Computed properties of W3Cr2MoN6 (R3)

This crystal was derived from WMoN2 (R3; itself made from MoN by substitution) by replacing 66.7% of the Mo by Cr in an ordered pattern.

How was it computed?
We optimised the atoms and lattice with plane-wave PBEsol, keeping the symmetry. For comparison we relaxed it with the machine-learned potential PET-OMat-S and r2SCAN.

Computing times, on virtual CPUs of a shared Intel Xeon (Granite Rapids) server
Method | k-points | One run
PBEsol | 8×8×8 | 2.9 min on 1 CPU
r2SCAN | 8×8×8 | 3.2 min on 2 CPUs
PET-OMat-S | n/a | under 1 s on 1 CPU
One run is the wall time to compute the 12-atom cell from scratch, at fixed geometry with those k-points, plus any analysis of its bands, orbitals and charges, which differs between methods.

A machine-learned potential finds that this structure, once disturbed, distorts and gains at least 10 meV per atom. The properties listed below are for a state with no moment on Cr. The density of states is a broadened average over interpolated bands, and can be 20% or more from the value at the Fermi level itself.

Where are the atoms?
data_W3Cr2MoN6
_symmetry_space_group_name_H-M 'R3'
_symmetry_Int_Tables_number 146
_cell_length_a 4.831
_cell_length_b 4.831
_cell_length_c 16.574
_cell_angle_alpha 90
_cell_angle_beta 90
_cell_angle_gamma 120
loop_
_atom_site_label
_atom_site_fract_x
_atom_site_fract_y
_atom_site_fract_z
N1 0.0056 0.3359 0.2499
N2 0.3329 0.3251 0.0836
Cr1 0 0 0.6664
Mo1 0 0 0.3326
Cr2 0 0 0.1669
W1 0 0 0.0008
W2 0 0 0.8324
W3 0 0 0.5004

What does the calculation predict?
Property | Method and value
Formation energy (eV/atom) | PBEsol gives −0.506, PET-OMat-S gives −0.402, r2SCAN gives −0.356
Volume per atom (Å³) | PBEsol gives 9.30, PET-OMat-S gives 9.54, r2SCAN gives 9.45
Bulk modulus (GPa) | PET-OMat-S gives 350
Density of states within 0.4 eV of E_F (states/eV per atom) | PBEsol gives 0.62, r2SCAN gives 0.60

It has no band gap in PBEsol, and the states at the Fermi level are mainly Cr d and W d.

What is known of its stability?
At 0 K, PET-OMat-S finds it unstable, with imaginary vibration in a supercell of 48 atoms (down to 116i cm⁻¹).